Relaxed structures: CdHgAsBr

Sheets with different numbers of (001) layers were taken from layered CdHgAsBr, stacked as in the bulk. Each sheet stands free in vacuum, and its atoms and in-plane lattice relaxed.

CdHgAsBr (Pmma), relaxed in HSE06+D3 (VASP):
{"group": "Pmma", "cell": {"a": 11.022, "b": 4.688, "c": 9.778}, "sites": [["As", "4i", 0.0233, 0, 0.2562], ["Br", "2f", 0.25, 0.5, 0.5163], ["Br", "2f", 0.25, 0.5, 0.9207], ["Cd", "4j", 0.0754, 0.5, 0.712], ["Hg", "2a", 0, 0, 0], ["Hg", "2e", 0.25, 0, 0.2672]]}

CdHgAsBr (Pmma), relaxed in rVV10 (our DFT code):
{"group": "Pmma", "cell": {"a": 11.13, "b": 4.813, "c": 9.532}, "sites": [["As", "4i", 0.0204, 0, 0.269], ["Br", "2f", 0.25, 0.5, 0.507], ["Br", "2f", 0.25, 0.5, 0.9341], ["Cd", "4j", 0.0758, 0.5, 0.7137], ["Hg", "2a", 0, 0, 0], ["Hg", "2e", 0.25, 0, 0.2707]]}

CdHgAsBr (Pmma), relaxed in r2SCAN+D3(BJ) (our DFT code):
{"group": "Pmma", "cell": {"a": 10.925, "b": 4.716, "c": 9.514}, "sites": [["As", "4i", 0.0216, 0, 0.2631], ["Br", "2f", 0.25, 0.5, 0.5117], ["Br", "2f", 0.25, 0.5, 0.9302], ["Cd", "4j", 0.0748, 0.5, 0.7141], ["Hg", "2a", 0, 0, 0], ["Hg", "2e", 0.25, 0, 0.2676]]}

A sheet of CdHgAsBr (Pmma), 1 layer, relaxed in HSE06+D3 (VASP):
16
Lattice="10.9566 0 0 0 4.6602 0 0 0 22.3996" pbc="T T F"
Br 8.217 2.33 6.403
Cd 6.35 2.33 8.297
Cd 10.085 2.33 8.297
As 0.247 0 8.693
Hg 2.739 0 8.667
As 5.232 0 8.693
Br 8.217 2.33 10.427
Hg 0 0 11.2
Hg 5.478 0 11.2
Br 2.739 2.33 11.973
As 5.725 0 13.706
Hg 8.217 0 13.733
As 10.71 0 13.706
Cd 0.872 2.33 14.103
Cd 4.606 2.33 14.103
Br 2.739 2.33 15.996

A sheet of CdHgAsBr (Pmma), 1 layer, relaxed in rVV10 (our DFT code):
16
Lattice="11.028 0 0 0 4.7651 0 0 0 22.3996" pbc="T T F"
Br 8.271 2.383 6.382
Cd 6.409 2.383 8.333
Cd 10.133 2.383 8.333
As 0.212 0 8.642
As 5.302 0 8.642
Hg 2.757 0 8.669
Br 8.271 2.383 10.541
Hg 0 0 11.2
Hg 5.514 0 11.2
Br 2.757 2.383 11.858
Hg 8.271 0 13.731
As 5.726 0 13.758
As 10.816 0 13.758
Cd 0.895 2.383 14.066
Cd 4.619 2.383 14.066
Br 2.757 2.383 16.018

A sheet of CdHgAsBr (Pmma), 1 layer, relaxed in r2SCAN+D3(BJ) (our DFT code):
16
Lattice="10.8775 0 0 0 4.68 0 0 0 22.3996" pbc="T T F"
Br 8.158 2.34 6.486
Cd 6.309 2.34 8.391
Cd 10.007 2.34 8.391
As 0.231 0 8.699
Hg 2.719 0 8.728
As 5.207 0 8.699
Br 8.158 2.34 10.538
Hg 0 0 11.2
Hg 5.439 0 11.2
Br 2.719 2.34 11.861
As 5.67 0 13.701
Hg 8.158 0 13.671
As 10.646 0 13.701
Cd 0.871 2.34 14.009
Cd 4.568 2.34 14.009
Br 2.719 2.34 15.914

A sheet of CdHgAsBr (Pmma), 2 layers, relaxed in HSE06+D3 (VASP):
32
Lattice="11.0103 0 0 0 4.6742 0 0 0 31.9341" pbc="T T F"
Br 8.258 2.337 6.312
Cd 6.378 2.337 8.194
Cd 10.138 2.337 8.194
As 0.256 0 8.567
Hg 2.753 0 8.561
As 5.249 0 8.567
Br 8.258 2.337 10.307
Hg 5.525 0 11.072
Hg 10.991 0 11.072
Br 2.753 2.337 11.851
As 5.764 0 13.578
As 10.751 0 13.578
Hg 8.258 0 13.702
Cd 0.83 2.337 13.895
Cd 4.675 2.337 13.895
Br 2.753 2.337 15.808
Br 8.258 2.337 16.126
Cd 6.335 2.337 18.039
Cd 10.181 2.337 18.039
Hg 2.753 0 18.232
As 0.259 0 18.356
As 5.246 0 18.356
Br 8.258 2.337 20.083
Hg 0.02 0 20.862
Hg 5.486 0 20.862
Br 2.753 2.337 21.627
As 5.761 0 23.367
Hg 8.258 0 23.373
As 10.754 0 23.367
Cd 0.872 2.337 23.74
Cd 4.633 2.337 23.74
Br 2.753 2.337 25.622

A sheet of CdHgAsBr (Pmma), 2 layers, relaxed in rVV10 (our DFT code):
32
Lattice="11.0729 0 0 0 4.7974 0 0 0 31.9341" pbc="T T F"
Br 8.305 2.399 6.415
Cd 6.43 2.399 8.357
Cd 10.179 2.399 8.357
As 0.217 0 8.624
As 5.32 0 8.624
Hg 2.768 0 8.676
Br 8.305 2.399 10.548
Hg 5.548 0 11.183
Hg 11.062 0 11.183
Br 2.768 2.399 11.812
As 5.755 0 13.745
As 10.854 0 13.745
Hg 8.305 0 13.775
Cd 0.842 2.399 13.929
Cd 4.695 2.399 13.929
Br 2.768 2.399 15.907
Br 8.305 2.399 16.027
Cd 6.378 2.399 18.005
Cd 10.231 2.399 18.005
As 0.219 0 18.189
Hg 2.768 0 18.159
As 5.318 0 18.189
Br 8.305 2.399 20.122
Hg 0.011 0 20.751
Hg 5.525 0 20.751
Br 2.768 2.399 21.386
As 5.753 0 23.31
Hg 8.305 0 23.258
As 10.856 0 23.31
Cd 0.894 2.399 23.577
Cd 4.643 2.399 23.577
Br 2.768 2.399 25.519

A sheet of CdHgAsBr (Pmma), 2 layers, relaxed in r2SCAN+D3(BJ) (our DFT code):
32
Lattice="10.8878 0 0 0 4.7023 0 0 0 31.9341" pbc="T T F"
Br 8.166 2.351 6.478
Cd 6.313 2.351 8.382
Cd 10.018 2.351 8.382
As 0.23 0 8.676
Hg 2.722 0 8.714
As 5.214 0 8.676
Br 8.166 2.351 10.519
Hg 5.454 0 11.178
Hg 10.878 0 11.178
Br 2.722 2.351 11.85
As 5.675 0 13.681
Hg 8.166 0 13.74
As 10.657 0 13.681
Cd 0.818 2.351 13.921
Cd 4.626 2.351 13.921
Br 2.722 2.351 15.854
Br 8.166 2.351 16.08
Cd 6.262 2.351 18.013
Cd 10.07 2.351 18.013
Hg 2.722 0 18.194
As 0.231 0 18.253
As 5.213 0 18.253
Br 8.166 2.351 20.084
Hg 0.01 0 20.756
Hg 5.434 0 20.756
Br 2.722 2.351 21.415
Hg 8.166 0 23.22
As 5.674 0 23.258
As 10.658 0 23.258
Cd 0.869 2.351 23.552
Cd 4.575 2.351 23.552
Br 2.722 2.351 25.456
